Relaxed structures: In2Ga2PAs3

In In2Ga2PAs3, one P atom in 4 was replaced by Se or Sb. All runs used one cell of 32 atoms, in which the atoms and the lattice relaxed.

In2Ga2PAs3 (Pm), relaxed in SOGGA (VASP):
{"group": "Pm", "cell": {"a": 5.789, "b": 4.08, "c": 8.22, "beta": 90.09}, "sites": [["As", "1a", 0.2285, 0, 0.0121], ["As", "1b", 0.7286, 0.5, 0.7346], ["As", "1b", 0.7684, 0.5, 0.2677], ["Ga", "1a", 0.007, 0, 0.265], ["Ga", "1b", 0.4896, 0.5, 0.491], ["In", "1a", 0.0048, 0, 0.7343], ["In", "1b", 0.5048, 0.5, 0.0094], ["P", "1a", 0.2683, 0, 0.486]]}

In2Ga2PAs3 (Pm), relaxed in r2SCAN+D3(BJ)-ATM (our DFT code):
{"group": "Pm", "cell": {"a": 5.804, "b": 4.091, "c": 8.248, "beta": 90.09}, "sites": [["As", "1a", 0.2286, 0, 0.0124], ["As", "1b", 0.7285, 0.5, 0.7346], ["As", "1b", 0.7684, 0.5, 0.2672], ["Ga", "1a", 0.0071, 0, 0.2645], ["Ga", "1b", 0.491, 0.5, 0.491], ["In", "1a", 0.0043, 0, 0.735], ["In", "1b", 0.5043, 0.5, 0.0092], ["P", "1a", 0.268, 0, 0.486]]}

Se substituting for P in In2Ga2PAs3 (Pm), 1 in 4, relaxed in r2SCAN (our DFT code):
32
Lattice="-5.8197 8.3428 -0.0028 -5.8197 -8.3428 -0.0028 -5.8157 0 8.3085" pbc="T T T"
In -11.709 0 2.075
As -7.401 -6.231 2.215
In -5.789 -4.163 2.188
As -7.387 -2.089 2.192
In -5.805 0 2.214
As -7.387 2.089 2.192
In -5.789 4.163 2.188
As -7.401 6.231 2.215
Ga -8.799 -6.287 4.234
Ga -8.721 -2.265 4.228
Ga -8.721 2.265 4.228
Ga -8.799 6.287 4.234
P -10.084 -4.232 4.262
Se -10.062 0 4.259
P -4.253 0 4.262
P -10.084 4.232 4.262
Ga -11.586 -4.177 6.112
As -12.985 -2.102 6.084
As -7.15 -2.093 6.106
Ga -5.779 0 6.087
As -12.985 2.102 6.084
As -7.15 2.093 6.106
Ga -11.586 4.177 6.112
Ga -11.684 0 6.216
As -10.294 -4.169 8.202
In -14.529 -2.098 8.226
In -8.708 -2.095 8.238
As -16.1 0 8.17
As -10.284 0 8.226
In -14.529 2.098 8.226
In -8.708 2.095 8.238
As -10.294 4.169 8.202

Se substituting for P in In2Ga2PAs3 (Pm), 1 in 4, relaxed in PBEsol (our DFT code):
32
Lattice="-5.8072 8.3073 -0.0029 -5.8072 -8.3073 -0.0029 -5.8031 0 8.2851" pbc="T T T"
In -11.682 0 2.071
As -7.385 -6.201 2.209
In -5.774 -4.143 2.185
As -7.37 -2.078 2.182
In -5.788 0 2.209
As -7.37 2.078 2.182
In -5.774 4.143 2.185
As -7.385 6.201 2.209
Ga -8.784 -6.258 4.222
P -10.065 -4.212 4.248
Ga -8.702 -2.251 4.215
Se -10.039 0 4.246
P -4.245 0 4.249
Ga -8.702 2.251 4.215
P -10.065 4.212 4.248
Ga -8.784 6.258 4.222
Ga -11.563 -4.159 6.093
As -12.959 -2.095 6.065
As -7.136 -2.082 6.091
Ga -5.767 0 6.07
As -12.959 2.095 6.065
As -7.136 2.082 6.091
Ga -11.563 4.159 6.093
Ga -11.658 0 6.196
As -16.064 0 8.148
As -10.274 -4.151 8.181
In -14.496 -2.09 8.201
In -8.686 -2.086 8.217
As -10.26 0 8.206
In -14.496 2.09 8.201
In -8.686 2.086 8.217
As -10.274 4.151 8.181

Se substituting for P in In2Ga2PAs3 (Pm), 1 in 4, relaxed in SOGGA (VASP):
32
Lattice="-5.7772 8.2892 -0.0029 -5.7772 -8.2892 -0.0029 -5.773 0 8.2542" pbc="T T T"
In -11.618 0 2.067
As -7.346 -6.188 2.204
In -5.744 -4.132 2.181
As -7.336 -2.073 2.176
In -5.758 0 2.204
As -7.336 2.073 2.176
In -5.744 4.132 2.181
As -7.346 6.188 2.204
Ga -8.743 -6.247 4.208
P -10.01 -4.208 4.234
Ga -8.666 -2.249 4.202
Se -9.979 0 4.231
P -4.219 0 4.234
Ga -8.666 2.249 4.202
P -10.01 4.208 4.234
Ga -8.743 6.247 4.208
As -12.887 -2.09 6.038
Ga -5.739 0 6.042
As -12.887 2.09 6.038
Ga -11.504 -4.151 6.067
As -7.097 -2.077 6.066
As -7.097 2.077 6.066
Ga -11.504 4.151 6.067
Ga -11.596 0 6.169
As -10.222 -4.142 8.15
As -15.982 0 8.114
As -10.222 4.142 8.15
In -14.419 -2.085 8.167
In -8.64 -2.082 8.185
As -10.208 0 8.176
In -14.419 2.085 8.167
In -8.64 2.082 8.185

Se substituting for P in In2Ga2PAs3 (Pm), 1 in 4, relaxed in r2SCAN+D3(BJ)-ATM (our DFT code):
32
Lattice="-5.7923 8.3132 -0.0028 -5.7923 -8.3132 -0.0028 -5.7883 0 8.2769" pbc="T T T"
In -11.651 0 2.069
As -7.365 -6.209 2.208
In -5.761 -4.147 2.181
As -7.355 -2.081 2.185
In -5.777 0 2.207
As -7.355 2.081 2.185
In -5.761 4.147 2.181
As -7.365 6.209 2.208
Ga -8.76 -6.265 4.219
P -10.036 -4.219 4.246
Ga -8.685 -2.257 4.213
Se -10.011 0 4.244
P -4.231 0 4.247
Ga -8.685 2.257 4.213
P -10.036 4.219 4.246
Ga -8.76 6.265 4.219
Ga -11.533 -4.163 6.088
As -12.922 -2.094 6.058
As -7.116 -2.085 6.081
Ga -5.754 0 6.063
As -12.922 2.094 6.058
As -7.116 2.085 6.081
Ga -11.533 4.163 6.088
Ga -11.629 0 6.191
As -16.024 0 8.138
As -10.247 -4.154 8.17
In -14.459 -2.091 8.193
In -8.665 -2.088 8.206
As -10.236 0 8.195
In -14.459 2.091 8.193
In -8.665 2.088 8.206
As -10.247 4.154 8.17

Se substituting for P in In2Ga2PAs3 (Pm), 1 in 4, relaxed in HSE06 (our DFT code):
32
Lattice="-5.838 8.3607 -0.009 -5.838 -8.3607 -0.009 -5.8252 0 8.3073" pbc="T T T"
In -11.745 0 2.064
As -7.413 -6.244 2.201
In -5.806 -4.171 2.184
As -7.399 -2.092 2.179
In -5.82 0 2.208
As -7.399 2.092 2.179
In -5.806 4.171 2.184
As -7.413 6.244 2.201
Ga -8.824 -6.3 4.224
P -10.116 -4.238 4.248
Ga -8.747 -2.264 4.217
Se -10.097 0 4.244
Ga -8.747 2.264 4.217
P -10.116 4.238 4.248
Ga -8.824 6.3 4.224
P -4.268 0 4.254
Ga -11.617 -4.186 6.11
As -13.024 -2.105 6.077
As -7.172 -2.096 6.103
Ga -5.79 0 6.09
As -13.024 2.105 6.077
As -7.172 2.096 6.103
Ga -11.617 4.186 6.11
Ga -11.713 0 6.21
As -10.31 -4.179 8.201
In -14.569 -2.103 8.22
In -8.73 -2.101 8.237
As -16.133 0 8.164
As -10.299 0 8.222
In -14.569 2.103 8.22
In -8.73 2.101 8.237
As -10.31 4.179 8.201

Sb substituting for P in In2Ga2PAs3 (Pm), 1 in 4, relaxed in r2SCAN (our DFT code):
32
Lattice="-5.8727 8.2823 -0.0015 -5.8727 -8.2823 -0.0015 -5.8705 0 8.3249" pbc="T T T"
In -11.842 0 2.048
As -7.499 -6.181 2.189
In -5.827 -4.157 2.191
As -7.424 -2.1 2.188
In -5.855 0 2.229
As -7.424 2.1 2.188
In -5.827 4.157 2.191
As -7.499 6.181 2.189
Ga -8.863 -6.238 4.238
Ga -8.758 -2.241 4.229
Ga -8.758 2.241 4.229
Ga -8.863 6.238 4.238
P -10.17 -4.195 4.277
Sb -10.163 0 4.257
P -4.296 0 4.271
P -10.17 4.195 4.277
Ga -11.683 -4.135 6.138
As -13.138 -2.094 6.128
As -7.199 -2.094 6.121
Ga -5.819 0 6.098
As -13.138 2.094 6.128
As -7.199 2.094 6.121
Ga -11.683 4.135 6.138
Ga -11.821 0 6.262
As -10.395 -4.137 8.222
In -8.803 -2.078 8.235
As -16.265 0 8.175
In -8.803 2.078 8.235
As -10.395 4.137 8.222
In -14.677 -2.086 8.264
As -10.405 0 8.268
In -14.677 2.086 8.264

Sb substituting for P in In2Ga2PAs3 (Pm), 1 in 4, relaxed in PBEsol (our DFT code):
32
Lattice="-5.858 8.2568 -0.0015 -5.858 -8.2568 -0.0015 -5.8559 0 8.2985" pbc="T T T"
In -11.811 0 2.044
As -7.479 -6.16 2.182
In -5.809 -4.144 2.186
As -7.405 -2.093 2.18
In -5.838 0 2.224
As -7.405 2.093 2.18
In -5.809 4.144 2.186
As -7.479 6.16 2.182
Ga -8.846 -6.219 4.224
Ga -8.739 -2.239 4.216
Sb -10.134 0 4.244
Ga -8.739 2.239 4.216
Ga -8.846 6.219 4.224
P -10.147 -4.184 4.262
P -4.285 0 4.256
P -10.147 4.184 4.262
Ga -11.655 -4.122 6.118
As -13.106 -2.088 6.107
As -7.182 -2.087 6.102
Ga -5.807 0 6.076
As -13.106 2.088 6.107
As -7.182 2.087 6.102
Ga -11.655 4.122 6.118
Ga -11.793 0 6.242
As -10.368 -4.123 8.199
In -14.638 -2.08 8.237
In -8.778 -2.07 8.208
As -16.224 0 8.151
As -10.378 0 8.245
In -14.638 2.08 8.237
In -8.778 2.07 8.208
As -10.368 4.123 8.199

Sb substituting for P in In2Ga2PAs3 (Pm), 1 in 4, relaxed in SOGGA (VASP):
32
Lattice="-5.8351 8.2273 -0.0015 -5.8351 -8.2273 -0.0015 -5.833 0 8.2669" pbc="T T T"
In -11.766 0 2.037
As -7.451 -6.136 2.175
In -5.784 -4.129 2.182
As -7.377 -2.086 2.172
In -5.815 0 2.221
As -7.377 2.086 2.172
In -5.784 4.129 2.182
As -7.451 6.136 2.175
Ga -8.815 -6.199 4.209
P -10.106 -4.172 4.249
Ga -8.707 -2.236 4.2
Sb -10.091 0 4.23
P -4.266 0 4.242
Ga -8.707 2.236 4.2
P -10.106 4.172 4.249
Ga -8.815 6.199 4.209
Ga -5.785 0 6.049
Ga -11.609 -4.107 6.093
As -13.054 -2.082 6.08
As -7.151 -2.079 6.076
As -13.054 2.082 6.08
As -7.151 2.079 6.076
Ga -11.609 4.107 6.093
Ga -11.749 0 6.218
As -16.162 0 8.118
As -10.328 -4.108 8.168
In -14.58 -2.073 8.203
In -8.742 -2.062 8.175
As -10.339 0 8.214
In -14.58 2.073 8.203
In -8.742 2.062 8.175
As -10.328 4.108 8.168

Sb substituting for P in In2Ga2PAs3 (Pm), 1 in 4, relaxed in r2SCAN+D3(BJ)-ATM (our DFT code):
32
Lattice="-5.8504 8.2485 -0.0015 -5.8504 -8.2485 -0.0015 -5.8483 0 8.2936" pbc="T T T"
In -11.797 0 2.04
As -7.472 -6.154 2.181
In -5.802 -4.141 2.184
As -7.396 -2.091 2.18
In -5.832 0 2.221
As -7.396 2.091 2.18
In -5.802 4.141 2.184
As -7.472 6.154 2.181
Ga -8.831 -6.212 4.222
Ga -8.726 -2.233 4.214
Sb -10.124 0 4.242
Ga -8.726 2.233 4.214
Ga -8.831 6.212 4.222
P -10.131 -4.178 4.263
P -4.278 0 4.256
P -10.131 4.178 4.263
Ga -11.64 -4.118 6.115
As -13.088 -2.086 6.103
As -7.171 -2.085 6.097
Ga -5.798 0 6.074
As -13.088 2.086 6.103
As -7.171 2.085 6.097
Ga -11.64 4.118 6.115
Ga -11.777 0 6.239
As -16.204 0 8.143
As -10.357 -4.12 8.191
In -14.619 -2.078 8.233
In -8.768 -2.069 8.203
As -10.366 0 8.238
In -14.619 2.078 8.233
In -8.768 2.069 8.203
As -10.357 4.12 8.191

Sb substituting for P in In2Ga2PAs3 (Pm), 1 in 4, relaxed in HSE06 (our DFT code):
32
Lattice="-5.8794 8.2951 -0.0014 -5.8794 -8.2951 -0.0014 -5.8775 0 8.3318" pbc="T T T"
In -11.853 0 2.049
As -7.5 -6.192 2.187
In -5.835 -4.163 2.19
As -7.428 -2.102 2.187
In -5.862 0 2.227
As -7.428 2.102 2.187
In -5.835 4.163 2.19
As -7.5 6.192 2.187
Ga -8.875 -6.247 4.238
Ga -8.771 -2.243 4.23
Ga -8.771 2.243 4.23
Ga -8.875 6.247 4.238
P -10.187 -4.201 4.275
Sb -10.178 0 4.258
P -4.306 0 4.27
P -10.187 4.201 4.275
Ga -11.698 -4.142 6.146
As -13.157 -2.097 6.137
As -7.213 -2.097 6.131
Ga -5.828 0 6.106
As -13.157 2.097 6.137
As -7.213 2.097 6.131
Ga -11.698 4.142 6.146
Ga -11.834 0 6.27
As -10.4 -4.144 8.234
In -8.813 -2.081 8.246
As -16.278 0 8.186
In -8.813 2.081 8.246
As -10.4 4.144 8.234
In -14.693 -2.089 8.274
As -10.41 0 8.279
In -14.693 2.089 8.274
